Cubic TaPtIn from first principles

TaPtIn was derived from TaPtGa (F-43m) by replacing Ga by In.

Method
We optimised the atoms and lattice with plane-wave r2SCAN in VASP, keeping the symmetry. We then ran the hybrid HSE06 (VASP) on the result.

Computing times, on virtual CPUs of a shared Intel Xeon server
Method | k-points | One run
r2SCAN (VASP) | 9×9×9 | not given
HLE17 (VASP) | 9×9×9 | not given
MS2 (GPAW) | 9×9×9 | 2.1 min on 2 CPUs
DD-r2SCANH (VASP) | 5×5×5 | not given
HSE06 (VASP) | 5×5×5 | not given
RPA@r2SCAN (VASP) | n/a | not given
One run is the wall time to compute the 3-atom cell from scratch, at fixed geometry with those k-points, plus any analysis of its bands, orbitals and charges, which differs between methods. One run of DD-r2SCANH (VASP) leaves out the run for its permittivity. The RPA's time for a cell covers about twenty starts of its program, on the primitive cell and several k-meshes, which count as one run.

Spin-orbit coupling is left out of the gap, though the crystal holds Pt. A mobility here is the drift mobility that phonons alone allow, with no impurities, defects or alloy disorder; a Hall mobility can be 0.6 to 2 times that. It is from the Boltzmann equation at the r2SCAN geometry, with bands fitted to a separate HSE06 run and spin–orbit coupling added. The phonons and couplings are PBEsol's, as the program for them takes no meta-GGA. The phonons are adjusted to match the speeds of sound and zone-centre vibrations of r2SCAN (VASP), and PBEsol's permittivity is lowered by a rule tuned to measured ones. In tests with r2SCAN the mobility was 0.7 to 1.2 times the highest measured one for the purest crystals (Si, Ge, GaAs and InP). Across 33 crystals this ratio was typically 1.3, as it was with PBEsol, and between 0.8 and 5 in four cases out of five. A change of under about 10% can be numerical. For holes, two kinds of valley lie so close in energy that HSE06's usual error could change the mobility greatly.

Structure
The crystal is cubic, F-43m (No. 216), with a = 6.229 Å. Its sites are In 4b (0, 0, 1/2); Ta 4a (0, 0, 0); Pt 4c (1/4, 1/4, 1/4).

Properties
Band gap (eV): r2SCAN gives 1.23, HSE06 gives 1.47
Formation energy (eV/atom): r2SCAN gives −0.506
Volume per atom (Å³): r2SCAN gives 20.14
Hole mobility at 300 K (mean over directions), in cm²/(V s): r2SCAN gives 207

In r2SCAN the gap is direct; the valence edge is mainly In p and Pt p; the conduction edge is mainly Ta d. HLE17 in the program VASP disagrees on the band gap, giving 0.35 eV. PBEsol in the program Quantum ESPRESSO disagrees on the formation energy, giving −0.374 eV/atom.

Stability
At 0 K, r2SCAN finds no imaginary vibration at the zone centre. The RPA's numerical error is about 5 meV per atom in a crystal with a clear gap and 15 in one without, or at times three times that, so it doesn't resolve smaller differences. In RPA@r2SCAN (VASP), at the r2SCAN geometry, this crystal's formation energy from the elements is −0.430 eV/atom.